Relaxed structures: PdNiIn2Bi

Films of PdNiIn2Bi with (11-20) faces were cut to different thicknesses. Each has the bulk's composition, and bare surfaces. Indices refer to the conventional cell of the ordered crystal (P3m1). The in-plane lattice was held at the bulk's, and all atoms relaxed.

The (11-20) surface of PdNiIn2Bi (P3m1), 4.5 Å film, relaxed in r2SCAN:
10
Lattice="5.9213 0 0 0 7.7621 0 0 0 15.2358" pbc="T T F"
In 5.353 0.52 5.875
Bi 4.134 4.396 5.925
Pd 0.795 4.398 7.019
In 2.443 2.458 7.622
Ni 5.039 2.458 7.621
In 2.443 6.339 7.614
Ni 5.039 6.339 7.614
Pd 0.795 0.517 8.217
Bi 4.134 0.515 9.311
In 5.353 4.401 9.361

The (11-20) surface of PdNiIn2Bi (P3m1), 4.5 Å film, relaxed in PBEsol:
10
Lattice="5.859 0 0 0 7.7264 0 0 0 15.2358" pbc="T T F"
In 5.285 0.523 5.899
Bi 4.077 4.373 5.922
Pd 0.793 4.375 6.982
In 2.414 2.447 7.626
Ni 5.007 2.447 7.626
In 2.414 6.31 7.609
Ni 5.007 6.31 7.609
Pd 0.793 0.512 8.254
Bi 4.077 0.509 9.314
In 5.285 4.386 9.337

The (11-20) surface of PdNiIn2Bi (P3m1), 6.7 Å film, relaxed in r2SCAN:
15
Lattice="5.9213 0 0 0 7.7621 0 0 0 17.4716" pbc="T T F"
Bi 3.996 4.113 6.056
In 0 1.254 6.486
In 1.861 6.328 6.488
Pd 0.919 3.775 6.777
Ni 5.011 6.507 6.787
Bi 3.75 0.091 8.736
Ni 5.153 2.439 8.736
In 2.576 3.015 8.736
In 5.558 5.008 8.736
Pd 0.839 7.589 8.736
Pd 0.919 3.775 10.694
Ni 5.011 6.507 10.685
In 0 1.254 10.985
In 1.861 6.328 10.983
Bi 3.996 4.113 11.416

The (11-20) surface of PdNiIn2Bi (P3m1), 6.7 Å film, relaxed in PBEsol:
15
Lattice="5.859 0 0 0 7.7264 0 0 0 17.4716" pbc="T T F"
Bi 3.934 3.969 6.187
In 5.831 1.269 6.461
In 1.917 6.34 6.523
Pd 0.896 3.821 6.698
Ni 4.986 6.445 6.749
Bi 3.813 0.06 8.736
Ni 4.967 2.533 8.736
In 2.281 2.761 8.736
In 5.632 5.053 8.736
Pd 0.909 7.716 8.736
Ni 4.986 6.445 10.722
Pd 0.896 3.821 10.774
In 1.917 6.34 10.948
In 5.831 1.269 11.011
Bi 3.934 3.969 11.285

The (11-20) surface of PdNiIn2Bi (P3m1), 8.9 Å film, relaxed in r2SCAN:
20
Lattice="5.9213 0 0 0 7.7621 0 0 0 19.7073" pbc="T T F"
Bi 3.933 3.969 6.304
In 0.072 1.239 6.351
In 1.907 6.328 6.393
Pd 0.764 3.874 6.773
Ni 5.2 6.371 6.773
Bi 3.924 0.051 8.583
In 2.106 2.639 8.701
Ni 4.781 2.741 8.709
Pd 1.06 7.7 8.698
In 5.859 5.19 8.964
In 5.859 1.309 10.743
Pd 1.06 3.819 11.01
In 2.106 6.52 11.006
Ni 4.781 6.622 10.999
Bi 3.924 3.932 11.124
Ni 5.2 2.49 12.934
Pd 0.764 7.755 12.934
In 1.907 2.447 13.314
Bi 3.933 0.088 13.403
In 0.072 5.12 13.357

The (11-20) surface of PdNiIn2Bi (P3m1), 8.9 Å film, relaxed in PBEsol:
20
Lattice="5.859 0 0 0 7.7264 0 0 0 19.7073" pbc="T T F"
Bi 3.89 3.933 6.339
In 0.058 1.247 6.37
In 1.912 6.328 6.411
Pd 0.784 3.876 6.761
Ni 5.133 6.343 6.765
Bi 3.87 0.038 8.599
In 2.069 2.622 8.717
Ni 4.778 2.695 8.7
Pd 1.005 7.677 8.698
In 5.795 5.161 8.945
In 5.795 1.297 10.762
Pd 1.005 3.814 11.009
In 2.069 6.485 10.991
Ni 4.778 6.559 11.008
Bi 3.87 3.901 11.108
Pd 0.784 0.013 12.946
Ni 5.133 2.48 12.942
In 1.912 2.464 13.296
In 0.058 5.11 13.337
Bi 3.89 0.07 13.369
